Relaxed structures: MgNi2In4

Films of MgNi2In4 were cut with (11-20) or (10-11) faces. Each has the bulk's composition, and bare surfaces. Indices refer to the conventional cell of the ordered crystal (R-3m). The in-plane lattice was held at the bulk's, and all atoms relaxed.

MgNi2In4 (R-3m), relaxed in r2SCAN+rVV10:
{"group": "R-3m", "cell": {"a": 4.299, "c": 26.803}, "sites": [["In", "6c", 0, 0, 0.199], ["In", "6c", 0, 0, 0.4003], ["Mg", "3a", 0, 0, 0], ["Ni", "6c", 0, 0, 0.0985]]}

The (11-20) surface of MgNi2In4 (R-3m), 10.7 Å film, relaxed in r2SCAN:
35
Lattice="9.3157 0.0036 0 -2.0059 7.2081 0 0 0 21.5895" pbc="T T F"
In 3.172 2.177 6.423
In 4.138 5.035 6.423
In 7.031 0.768 6.461
Mg -1.003 3.604 6.451
In 0.278 6.443 6.461
Ni 5.701 2.919 6.592
Ni 1.609 4.292 6.592
Mg 0 0 8.645
Ni 2.531 0.689 8.605
In 1.056 2.874 8.633
In 6.254 4.337 8.633
Ni 4.779 6.523 8.605
In 5.119 1.447 8.703
In 2.191 5.765 8.703
In 7.252 0.731 10.795
In 3.126 2.161 10.795
Ni 5.77 2.923 10.795
Mg -1.003 3.604 10.795
Ni 1.54 4.289 10.795
In 4.184 5.051 10.795
In 0.058 6.48 10.795
Mg 0 0 12.944
In 5.119 1.447 12.886
In 2.191 5.765 12.886
Ni 2.531 0.689 12.984
In 1.056 2.874 12.957
In 6.254 4.337 12.957
Ni 4.779 6.523 12.984
Ni 5.701 2.919 14.997
Ni 1.609 4.292 14.997
In 7.031 0.768 15.128
Mg -1.003 3.604 15.139
In 0.278 6.443 15.128
In 3.172 2.177 15.166
In 4.138 5.035 15.166

The (11-20) surface of MgNi2In4 (R-3m), 10.7 Å film, relaxed in PBEsol:
35
Lattice="9.2484 -0.0001 0 -1.9943 7.1665 0 0 0 21.5895" pbc="T T F"
In 3.141 2.159 6.446
In 4.113 5.008 6.446
In 6.988 0.757 6.474
Mg -0.997 3.583 6.467
In 0.266 6.409 6.474
Ni 5.655 2.9 6.61
Ni 1.599 4.267 6.61
Mg 0 0 8.622
Ni 2.52 0.69 8.619
In 1.034 2.855 8.65
In 6.221 4.312 8.65
Ni 4.734 6.477 8.619
In 5.092 1.434 8.714
In 2.162 5.732 8.714
In 7.224 0.722 10.795
In 3.101 2.146 10.795
Ni 5.722 2.899 10.795
Mg -0.997 3.583 10.795
Ni 1.532 4.267 10.795
In 4.153 5.021 10.795
In 0.03 6.444 10.795
In 5.092 1.434 12.876
In 1.034 2.855 12.94
In 6.221 4.312 12.94
In 2.162 5.732 12.876
Mg 0 0 12.968
Ni 2.52 0.69 12.971
Ni 4.734 6.477 12.971
Ni 5.655 2.9 14.979
Ni 1.599 4.267 14.979
In 6.988 0.757 15.115
In 3.141 2.159 15.144
Mg -0.997 3.583 15.122
In 4.113 5.008 15.144
In 0.266 6.409 15.115

The (11-20) surface of MgNi2In4 (R-3m), 10.7 Å film, relaxed in r2SCAN+rVV10:
35
Lattice="9.272 0.0041 0 -1.9962 7.1731 0 0 0 21.5895" pbc="T T F"
In 3.155 2.163 6.439
Mg -0.998 3.587 6.443
In 4.121 5.014 6.439
In 7.007 0.761 6.474
In 0.269 6.416 6.474
Ni 5.674 2.904 6.603
Ni 1.602 4.273 6.603
Ni 2.521 0.689 8.614
In 1.041 2.863 8.641
In 6.235 4.314 8.641
Ni 4.755 6.488 8.614
Mg 0 0 8.651
In 5.098 1.44 8.711
In 2.178 5.738 8.711
In 7.225 0.727 10.795
In 3.111 2.151 10.795
Ni 5.741 2.907 10.795
Mg -0.998 3.587 10.795
Ni 1.535 4.27 10.795
In 4.165 5.026 10.795
In 0.051 6.45 10.795
Mg 0 0 12.939
In 5.098 1.44 12.879
In 1.041 2.863 12.948
In 6.235 4.314 12.948
In 2.178 5.738 12.879
Ni 2.521 0.689 12.976
Ni 4.755 6.488 12.976
Ni 5.674 2.904 14.987
Ni 1.602 4.273 14.987
In 7.007 0.761 15.115
Mg -0.998 3.587 15.147
In 0.269 6.416 15.115
In 3.155 2.163 15.151
In 4.121 5.014 15.151

The (10-11) surface of MgNi2In4 (R-3m), 11.1 Å film, relaxed in r2SCAN+rVV10:
21
Lattice="9.272 0.0035 0 -0.9981 4.1813 0 0 0 23.315" pbc="T T F"
In 6.087 3.663 6.578
In 3.26 0.778 7.291
Ni 5.792 1.383 7.643
Mg 8.34 1.991 7.899
Ni 1.643 2.602 8.356
In 4.181 3.208 8.826
In 1.059 0.253 9.331
In 6.259 1.494 10.212
In 2.113 2.714 10.927
Ni 4.757 3.345 11.382
Mg 7.274 3.946 11.658
Ni 1.517 0.362 11.933
In 4.161 0.993 12.388
In 0.015 2.213 13.103
In 5.215 3.455 13.984
In 2.093 0.5 14.489
Ni 4.632 1.106 14.959
Mg 7.206 1.72 15.416
Ni 0.483 2.325 15.672
In 3.014 2.929 16.024
In 0.188 0.045 16.737
